Relaxed structures: Zn2Ge2PAs3

A uniaxial stress strained Zn2Ge2PAs3 along [100]. Positive strain is tensile. Indices refer to the conventional cell of the ordered crystal (P1). The atoms and the rest of the lattice relaxed, so that the only stress is the imposed one.

Zn2Ge2PAs3 (P1), -2% uniaxial strain along [100], relaxed in r2SCAN (VASP):
16
Lattice="6.7028 -0.0252 0.0194 2.2164 5.0221 -4.0948 0.0156 5.0491 6.1907" pbc="T T T"
Ge 7.283 5.637 -3.256
As 2.882 5.037 -2.758
Ge 2.734 3.125 -1.215
As 6.104 6.287 -1.205
P 5.012 2.49 -0.731
Ge 7.402 8.137 -0.191
Zn 6.208 4.326 0.272
P 2.84 7.565 0.287
As 1.733 3.771 0.833
Zn 3.767 9.384 1.315
Zn 2.748 5.765 1.734
As 6.09 8.776 1.87
Zn 1.628 1.978 2.388
As 5.027 5.033 2.353
Ge 6.174 6.873 3.476
As 1.738 6.254 3.908

Zn2Ge2PAs3 (P1), -2% uniaxial strain along [100], relaxed in PBEsol (GPAW):
16
Lattice="6.6799 -0.014 0.0112 2.2222 5.0169 -4.0889 0.0165 5.0507 6.1907" pbc="T T T"
Ge 7.26 5.64 -3.256
As 2.894 5.042 -2.76
Ge 2.737 3.13 -1.215
As 6.08 6.28 -1.198
P 5.013 2.505 -0.725
Ge 7.373 8.136 -0.189
Zn 6.193 4.327 0.271
P 2.853 7.563 0.29
As 1.742 3.78 0.85
Zn 3.757 9.386 1.315
Zn 2.755 5.774 1.731
As 6.068 8.781 1.867
As 5.016 5.036 2.336
Zn 1.606 1.978 2.386
Ge 6.164 6.879 3.473
As 1.761 6.243 3.903

Zn2Ge2PAs3 (P1), -1% uniaxial strain along [100], relaxed in r2SCAN (VASP):
16
Lattice="6.7712 -0.0136 0.0107 2.2535 5.0169 -4.091 0.0165 5.0324 6.1713" pbc="T T T"
Ge 7.373 5.64 -3.261
As 2.914 5.033 -2.757
Ge 2.769 3.119 -1.218
As 6.181 6.29 -1.217
P 5.064 2.497 -0.739
Ge 7.498 8.129 -0.204
Zn 6.284 4.326 0.258
P 2.876 7.55 0.279
As 1.751 3.765 0.825
Zn 3.822 9.364 1.305
Zn 2.793 5.746 1.724
As 6.165 8.769 1.847
As 5.086 5.03 2.334
Zn 1.649 1.972 2.383
Ge 6.247 6.866 3.455
As 1.754 6.236 3.888

Zn2Ge2PAs3 (P1), -1% uniaxial strain along [100], relaxed in PBEsol (GPAW):
16
Lattice="6.7481 -0.0043 0.0036 2.2571 5.0103 -4.0842 0.0169 5.0333 6.1704" pbc="T T T"
Ge 7.35 5.639 -3.26
As 2.925 5.036 -2.758
Ge 2.772 3.122 -1.215
As 6.155 6.28 -1.21
P 5.064 2.511 -0.733
Ge 7.467 8.126 -0.203
Zn 6.269 4.325 0.259
P 2.886 7.544 0.282
As 1.758 3.772 0.842
Zn 3.811 9.361 1.305
Zn 2.793 5.754 1.725
As 6.141 8.772 1.843
As 5.071 5.033 2.315
Zn 1.63 1.97 2.381
Ge 6.235 6.87 3.451
As 1.773 6.225 3.886

Zn2Ge2PAs3 (P1), +1% uniaxial strain along [100], relaxed in r2SCAN (VASP):
16
Lattice="6.908 0.0076 -0.0063 2.3253 5.007 -4.083 0.0171 5.0033 6.1357" pbc="T T T"
Ge 7.55 5.642 -3.27
As 2.976 5.025 -2.754
Ge 2.843 3.108 -1.223
As 6.331 6.292 -1.238
P 5.175 2.509 -0.752
Ge 7.681 8.117 -0.23
Zn 6.444 4.325 0.241
P 2.94 7.526 0.262
As 1.795 3.752 0.81
Zn 3.921 9.33 1.282
Zn 2.875 5.718 1.704
As 6.309 8.757 1.804
As 5.203 5.027 2.297
Zn 1.686 1.961 2.373
Ge 6.393 6.855 3.414
As 1.787 6.207 3.852

Zn2Ge2PAs3 (P1), +1% uniaxial strain along [100], relaxed in PBEsol (GPAW):
16
Lattice="6.8845 0.0132 -0.0106 2.3239 4.9912 -4.0694 0.0173 5.0051 6.1371" pbc="T T T"
Ge 7.529 5.628 -3.258
As 2.988 5.018 -2.75
Ge 2.841 3.105 -1.211
As 6.3 6.279 -1.227
P 5.168 2.517 -0.743
Ge 7.652 8.1 -0.216
Zn 6.417 4.318 0.242
P 2.952 7.508 0.275
As 1.789 3.76 0.83
Zn 3.912 9.313 1.293
Zn 2.873 5.716 1.719
As 6.281 8.755 1.806
As 5.184 5.024 2.284
Zn 1.671 1.958 2.373
Ge 6.376 6.853 3.417
As 1.799 6.195 3.857

Zn2Ge2PAs3 (P1), +2% uniaxial strain along [100], relaxed in r2SCAN (VASP):
16
Lattice="6.9763 0.0175 -0.0142 2.3604 5.0019 -4.0785 0.0174 4.9904 6.1196" pbc="T T T"
Ge 7.639 5.642 -3.273
As 3.008 5.02 -2.753
Ge 2.878 3.103 -1.223
As 6.408 6.293 -1.247
P 5.229 2.514 -0.756
Ge 7.773 8.11 -0.242
Zn 6.52 4.324 0.233
P 2.974 7.514 0.254
As 1.815 3.748 0.804
Zn 3.971 9.314 1.272
Zn 2.91 5.707 1.696
As 6.382 8.751 1.785
As 5.258 5.027 2.28
Zn 1.707 1.955 2.367
Ge 6.465 6.848 3.397
As 1.803 6.195 3.838

Zn2Ge2PAs3 (P1), +2% uniaxial strain along [100], relaxed in PBEsol (GPAW):
16
Lattice="6.9526 0.0238 -0.0193 2.3599 4.9846 -4.0644 0.0174 4.9911 6.1205" pbc="T T T"
Ge 7.619 5.627 -3.262
As 3.02 5.013 -2.748
Ge 2.876 3.099 -1.212
As 6.377 6.279 -1.237
P 5.221 2.523 -0.75
Ge 7.745 8.092 -0.228
Zn 6.492 4.316 0.233
P 2.986 7.494 0.267
As 1.809 3.754 0.824
Zn 3.966 9.293 1.284
Zn 2.912 5.701 1.713
As 6.355 8.748 1.786
As 5.24 5.022 2.266
Zn 1.691 1.951 2.368
Ge 6.447 6.846 3.398
As 1.814 6.181 3.842

Zn2Ge2PAs3 (P1), +2% uniaxial strain along [100], other dimensions held, relaxed in r2SCAN (VASP):
16
Lattice="6.9764 -0.0029 0.0021 2.3356 5.0122 -4.0871 0.0172 5.0175 6.1529" pbc="T T T"
Ge 7.616 5.64 -3.265
As 2.989 5.032 -2.754
Ge 2.866 3.108 -1.219
As 6.385 6.298 -1.231
P 5.221 2.506 -0.746
Ge 7.75 8.121 -0.216
Zn 6.507 4.325 0.253
P 2.953 7.54 0.269
As 1.804 3.758 0.813
Zn 3.943 9.345 1.297
Zn 2.895 5.724 1.715
As 6.361 8.768 1.82
As 5.25 5.033 2.312
Zn 1.706 1.963 2.384
Ge 6.453 6.861 3.434
As 1.794 6.222 3.866

Zn2Ge2PAs3 (P1), +2% uniaxial strain along [100], other dimensions held, relaxed in PBEsol (GPAW):
16
Lattice="6.9526 0.0053 -0.0041 2.3372 5.0008 -4.0768 0.0175 5.0193 6.1539" pbc="T T T"
Ge 7.596 5.633 -3.258
As 3.002 5.029 -2.754
Ge 2.865 3.108 -1.211
As 6.356 6.29 -1.224
P 5.214 2.52 -0.74
Ge 7.722 8.112 -0.208
Zn 6.483 4.322 0.251
P 2.966 7.525 0.278
As 1.801 3.767 0.833
Zn 3.941 9.331 1.302
Zn 2.898 5.725 1.728
As 6.335 8.772 1.817
As 5.232 5.033 2.296
Zn 1.691 1.959 2.383
Ge 6.436 6.864 3.434
As 1.806 6.212 3.869
